Relaxed structures: Ni2AgCuIn2

In Ni2AgCuIn2, every Ag atom was replaced by Co, Pd, Sn or Au. Each began in the structure of Ni2AgCuIn2, and the atoms and the lattice relaxed within its symmetry.

Ni2SnCuIn2 (P3m1), unstable to distortion according to a learned potential, relaxed in PBEsol (VASP):
{"group": "P3m1", "cell": {"a": 4.076, "c": 7.309}, "sites": [["Cu", "1a", 0, 0, 0.1311], ["In", "1b", "1/3", "2/3", 0.6308], ["In", "1c", "2/3", "1/3", 0.3183], ["Ni", "1a", 0, 0, 0.4696], ["Ni", "1b", "1/3", "2/3", 0.0476], ["Sn", "1c", "2/3", "1/3", 0.9026]]}

Ni2CoCuIn2 (P3m1), held on the lattice of Ni2AgCuIn2, spin-polarized, relaxed in PBEsol (VASP):
{"group": "P3m1", "cell": {"a": 4.336, "c": 5.462}, "sites": [["Co", "1c", "2/3", "1/3", 0.8333], ["Cu", "1a", 0, 0, 0.999], ["In", "1b", "1/3", "2/3", 0.687], ["In", "1c", "2/3", "1/3", 0.3132], ["Ni", "1a", 0, 0, 0.5032], ["Ni", "1b", "1/3", "2/3", 0.1643]]}
